Relaxed structures: BN

Sheets with different numbers of (0001) layers were taken from layered BN, stacked as in the bulk. Each sheet stands free in vacuum, and its atoms and in-plane lattice relaxed.

BN (R3m), relaxed in vdW-DF2 (SIESTA):
{"group": "R3m", "cell": {"a": 2.549, "c": 10.203}, "sites": [["B", "3a", 0, 0, 0.9997], ["N", "3a", 0, 0, 0.3327]]}

A sheet of BN (R3m), 1 layer, relaxed in vdW-DF2 (SIESTA):
2
Lattice="2.5518 0 0 -1.2759 2.2099 0 0 0 13.0038" pbc="T T F"
B 0 0 6.502
N 1.276 0.737 6.502

A sheet of BN (R3m), 2 layers, relaxed in vdW-DF2 (SIESTA):
4
Lattice="2.5508 0 0 -1.2754 2.209 0 0 0 16.2414" pbc="T T F"
B 0 0 6.421
N 1.275 0.736 6.423
N 0 0 9.818
B 0 1.473 9.821

A sheet of BN (R3m), 3 layers, relaxed in r2SCAN+rVV10 (VASP):
6
Lattice="2.5018 0 0 -1.2509 2.1666 0 0 0 19.479" pbc="T T F"
B 0 0 6.462
N 1.251 0.722 6.46
N 0 0 9.739
B 0 1.444 9.739
B 1.251 0.722 13.018
N 0 1.444 13.019

A sheet of BN (R3m), 3 layers, relaxed in vdW-DF2 (SIESTA):
6
Lattice="2.5501 0 0 -1.2751 2.2085 0 0 0 19.479" pbc="T T F"
B 0 0 6.336
N 1.275 0.736 6.337
N 0 0 9.746
B 0 1.472 9.747
B 1.275 0.736 13.136
N 0 1.472 13.134

A sheet of BN (R3m), 4 layers, relaxed in r2SCAN+rVV10 (VASP):
8
Lattice="2.5017 0 0 -1.2509 2.1666 0 0 0 22.7166" pbc="T T F"
B 0 0 6.445
N 1.251 0.722 6.443
N 0 0 9.72
B 0 1.444 9.72
B 1.251 0.722 12.995
N 0 1.444 12.994
B 0 0 16.274
N 1.251 0.722 16.276

A sheet of BN (R3m), 4 layers, relaxed in vdW-DF2 (SIESTA):
8
Lattice="2.5499 0 0 -1.275 2.2083 0 0 0 22.7166" pbc="T T F"
B 0 0 6.247
N 1.275 0.736 6.248
N 0 0 9.662
B 0 1.472 9.664
B 1.275 0.736 13.067
N 0 1.472 13.065
B 0 0 16.458
N 1.275 0.736 16.455
